Relaxed structures: MgB

Films of MgB with (11-20) faces were cut to different thicknesses. Each has the bulk's composition, and bare surfaces. The in-plane lattice was held at the bulk's, and all atoms relaxed.

The (11-20) surface of MgB (R-3m), 4.7 Å film, relaxed in r2SCAN:
12
Lattice="6.2445 0.0023 0 -1.5641 5.1787 0 0 0 16.117" pbc="T T F"
Mg 4.044 2.174 6.276
Mg 0.637 3.007 6.276
B 6 0.775 6.709
B -1.32 4.406 6.709
Mg 1.727 0.603 8.058
B -0.532 1.772 8.058
B 5.213 3.409 8.058
Mg 2.953 4.578 8.058
B 6 0.775 9.408
B -1.32 4.406 9.408
Mg 4.044 2.174 9.841
Mg 0.637 3.007 9.841

The (11-20) surface of MgB (R-3m), 4.7 Å film, relaxed in PBEsol:
12
Lattice="6.2242 -0.0005 0 -1.5614 5.1697 0 0 0 16.117" pbc="T T F"
Mg 4.02 2.162 6.281
Mg 0.643 3.007 6.281
B 5.98 0.773 6.712
B -1.317 4.397 6.712
Mg 1.728 0.603 8.058
B -0.533 1.772 8.058
B 5.196 3.397 8.058
Mg 2.934 4.566 8.058
B 5.98 0.773 9.405
B -1.317 4.397 9.405
Mg 4.02 2.162 9.836
Mg 0.643 3.007 9.836

The (11-20) surface of MgB (R-3m), 6.2 Å film, relaxed in r2SCAN:
16
Lattice="6.2445 0.0023 0 -1.5641 5.1787 0 0 0 17.6755" pbc="T T F"
Mg 3.995 2.173 6.33
Mg 0.686 3.008 6.33
B 6.005 0.767 6.693
B -1.325 4.414 6.693
Mg 1.672 0.533 8.022
Mg 3.008 4.648 8.022
B 5.706 1.757 8.06
B -1.026 3.424 8.06
B -0.244 0.835 9.615
B 4.924 4.346 9.615
Mg 3.79 2.059 9.653
Mg 0.89 3.122 9.653
B -0.542 1.825 10.982
B 5.223 3.356 10.982
Mg 1.468 0.419 11.345
Mg 3.213 4.763 11.345

The (11-20) surface of MgB (R-3m), 6.2 Å film, relaxed in PBEsol:
16
Lattice="6.2242 -0.0005 0 -1.5614 5.1697 0 0 0 17.6755" pbc="T T F"
Mg 3.981 2.162 6.326
Mg 0.682 3.007 6.326
B 5.984 0.766 6.693
B -1.321 4.403 6.693
Mg 1.671 0.531 8.024
Mg 2.992 4.638 8.024
B 5.688 1.752 8.067
B -1.025 3.417 8.067
B -0.245 0.832 9.608
B 4.907 4.337 9.608
Mg 3.773 2.054 9.651
Mg 0.89 3.116 9.651
B -0.54 1.818 10.982
B 5.203 3.351 10.982
Mg 1.462 0.422 11.349
Mg 3.2 4.747 11.349

The (11-20) surface of MgB (R-3m), 7.8 Å film, relaxed in r2SCAN:
20
Lattice="6.2445 0.0023 0 -1.5641 5.1787 0 0 0 19.234" pbc="T T F"
Mg 4.01 2.176 6.342
Mg 0.67 3.005 6.342
B -0.228 0.763 6.673
B 4.908 4.418 6.673
Mg 1.673 0.523 8.021
Mg 3.007 4.658 8.021
B 5.708 1.75 8.082
B -1.028 3.431 8.082
B -0.249 0.833 9.617
Mg 3.85 2.089 9.617
Mg 0.831 3.092 9.617
B 4.93 4.349 9.617
Mg 1.673 0.523 11.213
B 5.708 1.75 11.152
B -1.028 3.431 11.152
Mg 3.007 4.658 11.213
B -0.228 0.763 12.561
B 4.908 4.418 12.561
Mg 4.01 2.176 12.892
Mg 0.67 3.005 12.892

The (11-20) surface of MgB (R-3m), 7.8 Å film, relaxed in PBEsol:
20
Lattice="6.2242 -0.0005 0 -1.5614 5.1697 0 0 0 19.234" pbc="T T F"
Mg 3.994 2.165 6.342
Mg 0.669 3.004 6.342
B -0.229 0.765 6.678
B 4.891 4.404 6.678
Mg 1.669 0.519 8.027
Mg 2.994 4.65 8.027
B 5.69 1.746 8.087
B -1.027 3.423 8.087
B -0.251 0.831 9.617
Mg 3.833 2.084 9.617
Mg 0.83 3.086 9.617
B -1.311 4.339 9.617
B 5.69 1.746 11.147
B -1.027 3.423 11.147
Mg 1.669 0.519 11.207
Mg 2.994 4.65 11.207
B -0.229 0.765 12.556
B 4.891 4.404 12.556
Mg 3.994 2.165 12.892
Mg 0.669 3.004 12.892

The (11-20) surface of MgB (R-3m), 9.4 Å film, relaxed in r2SCAN:
24
Lattice="6.2445 0.0023 0 -1.5641 5.1787 0 0 0 20.7925" pbc="T T F"
Mg 4.013 2.175 6.333
Mg 0.667 3.006 6.333
B 6.006 0.767 6.674
B -1.326 4.414 6.674
Mg 1.661 0.529 8.026
Mg 3.019 4.653 8.026
B 5.711 1.753 8.074
B -1.03 3.428 8.074
B -0.248 0.847 9.629
Mg 3.856 2.102 9.622
Mg 0.825 3.079 9.622
B 4.928 4.334 9.629
Mg 1.607 0.49 11.17
B 5.71 1.745 11.164
B -1.03 3.436 11.164
Mg 3.074 4.691 11.17
B -0.248 0.839 12.718
B 4.929 4.342 12.718
Mg 3.801 2.063 12.766
Mg 0.879 3.118 12.766
B -0.544 1.824 14.119
B 5.224 3.357 14.119
Mg 1.449 0.417 14.459
Mg 3.231 4.764 14.459

The (11-20) surface of MgB (R-3m), 9.4 Å film, relaxed in PBEsol:
24
Lattice="6.2242 -0.0005 0 -1.5614 5.1697 0 0 0 20.7925" pbc="T T F"
Mg 3.998 2.165 6.332
Mg 0.665 3.005 6.332
B 5.986 0.767 6.678
B -1.323 4.402 6.678
Mg 1.658 0.525 8.032
Mg 3.005 4.644 8.032
B 5.692 1.748 8.081
B -1.029 3.422 8.081
B -0.249 0.845 9.628
Mg 3.841 2.097 9.624
Mg 0.822 3.073 9.624
B 4.912 4.325 9.628
Mg 1.602 0.488 11.169
B 5.693 1.74 11.164
B -1.03 3.429 11.164
Mg 3.06 4.681 11.169
B -0.248 0.837 12.711
B 4.911 4.332 12.711
Mg 3.786 2.059 12.761
Mg 0.877 3.11 12.761
B -0.542 1.817 14.115
B 5.205 3.352 14.115
Mg 1.446 0.42 14.461
Mg 3.217 4.749 14.461
